Crystal record: Cr2AlO4 (I41/amd)

Cr2AlO4 was built from Mn2AlO4 (Fd-3m) by replacing Mn by Cr.

How was it computed?
Structure relaxed by PBE in a DFT program.

Computing times, on virtual CPUs of a shared Intel Xeon (Granite Rapids) server
Method | k-points | One run
PBE | 7×7×7 | 2.8 min on 2 CPUs
HSEsol | 4×4×4 | 2.6 min on 6 CPUs
One run is the wall time to compute the 14-atom cell from scratch, at fixed geometry with those k-points, plus any analysis of its bands, orbitals and charges, which differs between methods.

The density of states is a broadened average over interpolated bands, and can be 20% or more from the value at the Fermi level itself. The orbitals' densities at the program's own Fermi level add up to more than the PBE density of states. Two such values in three are over 10% too low, and some by half. Bulk Cr2AlO4 was computed with one antiparallel order, which can lower its symmetry. At its relaxed geometry under PBE, the parallel order ends about 85 meV per magnetic atom higher, and no other order was tried.

Where are the atoms?
{"space_group": "I41/amd (No. 141, origin choice 1)", "abc_angstrom": [5.912, 5.912, 8.182], "angles": [90, 90, 90], "sites": [["O", "16h", 0.2463, 0, 0.1258], ["Al", "4b", 0, 0, 0.5], ["Cr", "8c", 0, 0.25, 0.125]]}

What does the calculation predict?
Method | Formation energy (eV/atom) | Volume per atom (Å³) | Density of states within 0.4 eV of E_F (states/eV per atom)
PBE | −2.084 | 10.21 | 0.48

It has no band gap in PBE, and the states at the Fermi level are mainly Cr d.

What is known of its stability?
The machine-learned potential PET-OMat-S relaxes the crystal into a higher symmetry, or very nearly so.